Relaxed structures: Ba2ScNbO6

In Ba2ScNbO6, every Ba atom was replaced by Ca or Pb. Each began in the structure of Ba2ScNbO6, and the atoms and the lattice relaxed within its symmetry.

Ba2ScNbO6 (P4/mmm), unstable to distortion according to a learned potential, relaxed in PBEsol (GPAW):
{"group": "P4/mmm", "cell": {"a": 4.092, "c": 8.251}, "sites": [["Ba", "2g", 0, 0, 0.2692], ["Nb", "1c", 0.5, 0.5, 0], ["O", "2e", 0, 0.5, 0.5], ["O", "2f", 0, 0.5, 0], ["O", "2h", 0.5, 0.5, 0.2343], ["Sc", "1d", 0.5, 0.5, 0.5]]}

Ca2ScNbO6 (P4/mmm), unstable to distortion according to a learned potential, relaxed in PBEsol (GPAW):
{"group": "P4/mmm", "cell": {"a": 3.983, "c": 8.017}, "sites": [["Ca", "2g", 0, 0, 0.2896], ["Nb", "1c", 0.5, 0.5, 0], ["O", "2e", 0, 0.5, 0.5], ["O", "2f", 0, 0.5, 0], ["O", "2h", 0.5, 0.5, 0.2407], ["Sc", "1d", 0.5, 0.5, 0.5]]}

Ca2ScNbO6 (P4/mmm), unstable to distortion according to a learned potential, relaxed in PBE (SIESTA):
{"group": "P4/mmm", "cell": {"a": 4.021, "c": 8.109}, "sites": [["Ca", "2g", 0, 0, 0.2881], ["Nb", "1c", 0.5, 0.5, 0], ["O", "2e", 0, 0.5, 0.5], ["O", "2f", 0, 0.5, 0], ["O", "2h", 0.5, 0.5, 0.2407], ["Sc", "1d", 0.5, 0.5, 0.5]]}

Pb2ScNbO6 (P4/mmm), held on the lattice of Ba2ScNbO6, relaxed in PBEsol (GPAW):
{"group": "P4/mmm", "cell": {"a": 4.092, "c": 8.251}, "sites": [["Nb", "1c", 0.5, 0.5, 0], ["O", "2e", 0, 0.5, 0.5], ["O", "2f", 0, 0.5, 0], ["O", "2h", 0.5, 0.5, 0.238], ["Pb", "2g", 0, 0, 0.2799], ["Sc", "1d", 0.5, 0.5, 0.5]]}
